Relaxed structures: MgHfIrAl

In MgHfIrAl, every Mg atom was replaced by Ca, Sr or Ba. Each began in the structure of MgHfIrAl, and the atoms and the lattice relaxed within its symmetry.

MgHfIrAl (F-43m), relaxed in HSE06 (VASP):
{"group": "F-43m", "cell": {"a": 6.369}, "sites": [["Al", "4d", 0.25, 0.25, 0.75], ["Hf", "4c", 0.25, 0.25, 0.25], ["Ir", "4b", 0, 0, 0.5], ["Mg", "4a", 0, 0, 0]]}

MgHfIrAl (F-43m), relaxed in PBEsol (VASP):
{"group": "F-43m", "cell": {"a": 6.362}, "sites": [["Al", "4d", 0.25, 0.25, 0.75], ["Hf", "4c", 0.25, 0.25, 0.25], ["Ir", "4b", 0, 0, 0.5], ["Mg", "4a", 0, 0, 0]]}

MgHfIrAl (F-43m), relaxed in BEEF-vdW (VASP):
{"group": "F-43m", "cell": {"a": 6.432}, "sites": [["Al", "4d", 0.25, 0.25, 0.75], ["Hf", "4c", 0.25, 0.25, 0.25], ["Ir", "4b", 0, 0, 0.5], ["Mg", "4a", 0, 0, 0]]}

MgHfIrAl (F-43m), relaxed in vdW-DF3-opt1 (Quantum ESPRESSO):
{"group": "F-43m", "cell": {"a": 6.381}, "sites": [["Al", "4d", 0.25, 0.25, 0.75], ["Hf", "4c", 0.25, 0.25, 0.25], ["Ir", "4b", 0, 0, 0.5], ["Mg", "4a", 0, 0, 0]]}

MgHfIrAl (F-43m), relaxed in SCAN (VASP):
{"group": "F-43m", "cell": {"a": 6.335}, "sites": [["Al", "4d", 0.25, 0.25, 0.75], ["Hf", "4c", 0.25, 0.25, 0.25], ["Ir", "4b", 0, 0, 0.5], ["Mg", "4a", 0, 0, 0]]}

MgHfIrAl (F-43m), relaxed in vdW-DF-C09 (SIESTA):
{"group": "F-43m", "cell": {"a": 6.381}, "sites": [["Al", "4d", 0.25, 0.25, 0.75], ["Hf", "4c", 0.25, 0.25, 0.25], ["Ir", "4b", 0, 0, 0.5], ["Mg", "4a", 0, 0, 0]]}

CaHfIrAl (F-43m), relaxed in HSE06 (VASP):
{"group": "F-43m", "cell": {"a": 6.577}, "sites": [["Al", "4d", 0.25, 0.25, 0.75], ["Ca", "4a", 0, 0, 0], ["Hf", "4c", 0.25, 0.25, 0.25], ["Ir", "4b", 0, 0, 0.5]]}

CaHfIrAl (F-43m), relaxed in PBEsol (VASP):
{"group": "F-43m", "cell": {"a": 6.544}, "sites": [["Al", "4d", 0.25, 0.25, 0.75], ["Ca", "4a", 0, 0, 0], ["Hf", "4c", 0.25, 0.25, 0.25], ["Ir", "4b", 0, 0, 0.5]]}

CaHfIrAl (F-43m), relaxed in BEEF-vdW (VASP):
{"group": "F-43m", "cell": {"a": 6.628}, "sites": [["Al", "4d", 0.25, 0.25, 0.75], ["Ca", "4a", 0, 0, 0], ["Hf", "4c", 0.25, 0.25, 0.25], ["Ir", "4b", 0, 0, 0.5]]}

CaHfIrAl (F-43m), relaxed in vdW-DF3-opt1 (Quantum ESPRESSO):
{"group": "F-43m", "cell": {"a": 6.563}, "sites": [["Al", "4d", 0.25, 0.25, 0.75], ["Ca", "4a", 0, 0, 0], ["Hf", "4c", 0.25, 0.25, 0.25], ["Ir", "4b", 0, 0, 0.5]]}

CaHfIrAl (F-43m), relaxed in vdW-DF-C09 (SIESTA):
{"group": "F-43m", "cell": {"a": 6.55}, "sites": [["Al", "4d", 0.25, 0.25, 0.75], ["Ca", "4a", 0, 0, 0], ["Hf", "4c", 0.25, 0.25, 0.25], ["Ir", "4b", 0, 0, 0.5]]}

SrHfIrAl (F-43m), unstable to distortion according to a learned potential, relaxed in HSE06 (VASP):
{"group": "F-43m", "cell": {"a": 6.725}, "sites": [["Al", "4d", 0.25, 0.25, 0.75], ["Hf", "4c", 0.25, 0.25, 0.25], ["Ir", "4b", 0, 0, 0.5], ["Sr", "4a", 0, 0, 0]]}

SrHfIrAl (F-43m), unstable to distortion according to a learned potential, relaxed in PBEsol (VASP):
{"group": "F-43m", "cell": {"a": 6.691}, "sites": [["Al", "4d", 0.25, 0.25, 0.75], ["Hf", "4c", 0.25, 0.25, 0.25], ["Ir", "4b", 0, 0, 0.5], ["Sr", "4a", 0, 0, 0]]}

SrHfIrAl (F-43m), unstable to distortion according to a learned potential, relaxed in BEEF-vdW (VASP):
{"group": "F-43m", "cell": {"a": 6.795}, "sites": [["Al", "4d", 0.25, 0.25, 0.75], ["Hf", "4c", 0.25, 0.25, 0.25], ["Ir", "4b", 0, 0, 0.5], ["Sr", "4a", 0, 0, 0]]}

SrHfIrAl (F-43m), unstable to distortion according to a learned potential, relaxed in vdW-DF3-opt1 (Quantum ESPRESSO):
{"group": "F-43m", "cell": {"a": 6.714}, "sites": [["Al", "4d", 0.25, 0.25, 0.75], ["Hf", "4c", 0.25, 0.25, 0.25], ["Ir", "4b", 0, 0, 0.5], ["Sr", "4a", 0, 0, 0]]}

SrHfIrAl (F-43m), unstable to distortion according to a learned potential, relaxed in vdW-DF-C09 (SIESTA):
{"group": "F-43m", "cell": {"a": 6.696}, "sites": [["Al", "4d", 0.25, 0.25, 0.75], ["Hf", "4c", 0.25, 0.25, 0.25], ["Ir", "4b", 0, 0, 0.5], ["Sr", "4a", 0, 0, 0]]}

BaHfIrAl (F-43m), unstable to distortion according to a learned potential, relaxed in PBEsol (VASP) (doubtful: two programs disagree under PBEsol):
{"group": "F-43m", "cell": {"a": 6.817}, "sites": [["Al", "4d", 0.25, 0.25, 0.75], ["Ba", "4a", 0, 0, 0], ["Hf", "4c", 0.25, 0.25, 0.25], ["Ir", "4b", 0, 0, 0.5]]}

BaHfIrAl (F-43m), unstable to distortion according to a learned potential, relaxed in BEEF-vdW (VASP):
{"group": "F-43m", "cell": {"a": 6.943}, "sites": [["Al", "4d", 0.25, 0.25, 0.75], ["Ba", "4a", 0, 0, 0], ["Hf", "4c", 0.25, 0.25, 0.25], ["Ir", "4b", 0, 0, 0.5]]}

BaHfIrAl (F-43m), unstable to distortion according to a learned potential, relaxed in vdW-DF3-opt1 (Quantum ESPRESSO):
{"group": "F-43m", "cell": {"a": 6.873}, "sites": [["Al", "4d", 0.25, 0.25, 0.75], ["Ba", "4a", 0, 0, 0], ["Hf", "4c", 0.25, 0.25, 0.25], ["Ir", "4b", 0, 0, 0.5]]}

BaHfIrAl (F-43m), unstable to distortion according to a learned potential, relaxed in SCAN (VASP):
{"group": "F-43m", "cell": {"a": 6.826}, "sites": [["Al", "4d", 0.25, 0.25, 0.75], ["Ba", "4a", 0, 0, 0], ["Hf", "4c", 0.25, 0.25, 0.25], ["Ir", "4b", 0, 0, 0.5]]}

BaHfIrAl (F-43m), unstable to distortion according to a learned potential, relaxed in vdW-DF-C09 (SIESTA):
{"group": "F-43m", "cell": {"a": 6.849}, "sites": [["Al", "4d", 0.25, 0.25, 0.75], ["Ba", "4a", 0, 0, 0], ["Hf", "4c", 0.25, 0.25, 0.25], ["Ir", "4b", 0, 0, 0.5]]}
